Relaxed structures: Be2SSe

Biaxial strain was applied to Be2SSe in the (100) plane. Positive strain is tensile. The atoms and the rest of the lattice relaxed, so that the only stress is the imposed one.

Be2SSe (I-42d), relaxed in HSE06 (VASP):
{"group": "I-42d", "cell": {"a": 4.997, "c": 9.987}, "sites": [["Be", "8d", 0.2319, 0.75, 0.625], ["S", "4b", 0, 0, 0.5], ["Se", "4a", 0, 0, 0]]}

Be2SSe (I-42d), relaxed in PBEsol (Quantum ESPRESSO):
{"group": "I-42d", "cell": {"a": 4.982, "c": 9.956}, "sites": [["Be", "8d", 0.2312, 0.75, 0.625], ["S", "4b", 0, 0, 0.5], ["Se", "4a", 0, 0, 0]]}

Be2SSe (I-42d), relaxed in PBEsol+D3(BJ) (VASP):
{"group": "I-42d", "cell": {"a": 4.939, "c": 9.871}, "sites": [["Be", "8d", 0.2311, 0.75, 0.625], ["S", "4b", 0, 0, 0.5], ["Se", "4a", 0, 0, 0]]}

Be2SSe (I-42d), -1% biaxial strain in the (100) plane, relaxed in HSE06 (VASP):
{"group": "I2_12_12_1", "cell": {"a": 4.947, "b": 5.035, "c": 9.887}, "sites": [["Be", "4a", 0.2317, 0.5, 0.25], ["Be", "4b", 0.25, 0.018, 0], ["S", "4c", 0, 0.25, 0.125], ["Se", "4c", 0, 0.25, 0.625]]}

Be2SSe (I-42d), -1% biaxial strain in the (100) plane, relaxed in PBEsol (Quantum ESPRESSO):
{"group": "I2_12_12_1", "cell": {"a": 4.933, "b": 5.023, "c": 9.857}, "sites": [["Be", "4a", 0.2311, 0.5, 0.25], ["Be", "4b", 0.25, 0.0186, 0], ["S", "4c", 0, 0.25, 0.125], ["Se", "4c", 0, 0.25, 0.625]]}

Be2SSe (I-42d), -1% biaxial strain in the (100) plane, relaxed in r2SCAN (VASP):
{"group": "I2_12_12_1", "cell": {"a": 4.97, "b": 5.059, "c": 9.932}, "sites": [["Be", "4a", 0.2317, 0.5, 0.25], ["Be", "4b", 0.25, 0.0181, 0], ["S", "4c", 0, 0.25, 0.1249], ["Se", "4c", 0, 0.25, 0.6251]]}

Be2SSe (I-42d), -2% biaxial strain in the (100) plane, relaxed in HSE06 (VASP):
{"group": "I2_12_12_1", "cell": {"a": 4.897, "b": 5.072, "c": 9.787}, "sites": [["Be", "4a", 0.2315, 0.5, 0.25], ["Be", "4b", 0.25, 0.018, 0], ["S", "4c", 0, 0.25, 0.1249], ["Se", "4c", 0, 0.25, 0.6251]]}

Be2SSe (I-42d), -2% biaxial strain in the (100) plane, relaxed in PBEsol (Quantum ESPRESSO):
{"group": "I2_12_12_1", "cell": {"a": 4.883, "b": 5.063, "c": 9.757}, "sites": [["Be", "4a", 0.2308, 0.5, 0.25], ["Be", "4b", 0.25, 0.0185, 0], ["S", "4c", 0, 0.25, 0.1249], ["Se", "4c", 0, 0.25, 0.6251]]}

Be2SSe (I-42d), -2% biaxial strain in the (100) plane, relaxed in r2SCAN (VASP):
{"group": "I2_12_12_1", "cell": {"a": 4.919, "b": 5.097, "c": 9.832}, "sites": [["Be", "4a", 0.2315, 0.5, 0.25], ["Be", "4b", 0.25, 0.018, 0], ["S", "4c", 0, 0.25, 0.1249], ["Se", "4c", 0, 0.25, 0.6251]]}

Be2SSe (I-42d), -3% biaxial strain in the (100) plane, relaxed in HSE06 (VASP):
{"group": "I2_12_12_1", "cell": {"a": 4.847, "b": 5.109, "c": 9.687}, "sites": [["Be", "4a", 0.2313, 0.5, 0.25], ["Be", "4b", 0.25, 0.0179, 0], ["S", "4c", 0, 0.25, 0.1248], ["Se", "4c", 0, 0.25, 0.6252]]}

Be2SSe (I-42d), -3% biaxial strain in the (100) plane, relaxed in PBEsol (Quantum ESPRESSO):
{"group": "I2_12_12_1", "cell": {"a": 4.833, "b": 5.102, "c": 9.658}, "sites": [["Be", "4a", 0.2306, 0.5, 0.25], ["Be", "4b", 0.25, 0.0184, 0], ["S", "4c", 0, 0.25, 0.1249], ["Se", "4c", 0, 0.25, 0.6252]]}

Be2SSe (I-42d), -3% biaxial strain in the (100) plane, relaxed in r2SCAN (VASP):
{"group": "I2_12_12_1", "cell": {"a": 4.869, "b": 5.135, "c": 9.732}, "sites": [["Be", "4a", 0.2313, 0.5, 0.25], ["Be", "4b", 0.25, 0.0179, 0], ["S", "4c", 0, 0.25, 0.1248], ["Se", "4c", 0, 0.25, 0.6252]]}

Be2SSe (I-42d), -3% biaxial strain in the (100) plane, relaxed in PBEsol+D3(BJ) (VASP):
{"group": "I2_12_12_1", "cell": {"a": 4.791, "b": 5.06, "c": 9.574}, "sites": [["Be", "4a", 0.2305, 0.5, 0.25], ["Be", "4b", 0.25, 0.0184, 0], ["S", "4c", 0, 0.25, 0.1248], ["Se", "4c", 0, 0.25, 0.6252]]}

Be2SSe (I-42d), -3% biaxial strain in the (100) plane, other dimensions held, relaxed in HSE06 (VASP):
{"group": "I2_12_12_1", "cell": {"a": 4.847, "b": 4.997, "c": 9.687}, "sites": [["Be", "4a", 0.2313, 0.5, 0.25], ["Be", "4b", 0.25, 0.0181, 0], ["S", "4c", 0, 0.25, 0.1249], ["Se", "4c", 0, 0.25, 0.6251]]}

Be2SSe (I-42d), -3% biaxial strain in the (100) plane, other dimensions held, relaxed in PBEsol (Quantum ESPRESSO):
{"group": "I2_12_12_1", "cell": {"a": 4.833, "b": 4.982, "c": 9.658}, "sites": [["Be", "4a", 0.2307, 0.5, 0.25], ["Be", "4b", 0.25, 0.0187, 0], ["S", "4c", 0, 0.25, 0.1249], ["Se", "4c", 0, 0.25, 0.6251]]}

Be2SSe (I-42d), -3% biaxial strain in the (100) plane, other dimensions held, relaxed in r2SCAN (VASP):
{"group": "I2_12_12_1", "cell": {"a": 4.869, "b": 5.02, "c": 9.732}, "sites": [["Be", "4a", 0.2313, 0.5, 0.25], ["Be", "4b", 0.25, 0.0182, 0], ["S", "4c", 0, 0.25, 0.1249], ["Se", "4c", 0, 0.25, 0.6251]]}
